Relaxed structures: Sb2SSeTe

Sheets with different numbers of (0001) layers were taken from layered Sb2SSeTe, stacked as in the bulk. Each sheet stands free in vacuum, and its atoms and in-plane lattice relaxed.

Sb2SSeTe (R3m), relaxed in r2SCAN+D3(BJ) (VASP):
{"group": "R3m", "cell": {"a": 4.065, "c": 29.051}, "sites": [["S", "3a", 0, 0, 0.7849], ["Sb", "3a", 0, 0, 0.406], ["Sb", "3a", 0, 0, 0.5964], ["Se", "3a", 0, 0, 0.2107], ["Te", "3a", 0, 0, 0.0019]]}

A sheet of Sb2SSeTe (R3m), 1 layer, relaxed in r2SCAN+D3(BJ) (VASP):
5
Lattice="4.0494 0 0 -2.0247 3.5068 0 0 0 20.0154" pbc="T T F"
S 2.025 1.169 6.491
Sb 0 2.338 7.817
Te 0 0 9.902
Sb 2.025 1.169 11.99
Se 0 2.338 13.525

A sheet of Sb2SSeTe (R3m), 2 layers, relaxed in r2SCAN+D3(BJ) (VASP):
10
Lattice="4.0559 0 0 -2.028 3.5126 0 0 0 29.4445" pbc="T T F"
S 2.028 1.171 6.344
Sb 0 2.342 7.663
Te 0 0 9.748
Sb 2.028 1.171 11.83
Se 0 2.342 13.363
S 0 0 16.082
Sb 2.028 1.171 17.408
Te 0 2.342 19.484
Sb 0 0 21.572
Se 2.028 1.171 23.1

A sheet of Sb2SSeTe (R3m), 3 layers, relaxed in r2SCAN+D3(BJ) (VASP):
15
Lattice="4.0582 0 0 -2.0291 3.5145 0 0 0 38.8736" pbc="T T F"
S 2.029 1.172 6.2
Sb 0 2.343 7.517
Te 0 0 9.601
Sb 2.029 1.172 11.682
Se 0 2.343 13.214
S 0 0 15.935
Sb 2.029 1.172 17.256
Te 0 2.343 19.333
Sb 0 0 21.415
Se 2.029 1.172 22.944
S 0 2.343 25.657
Sb 0 0 26.983
Te 2.029 1.172 29.057
Sb 0 2.343 31.145
Se 0 0 32.672
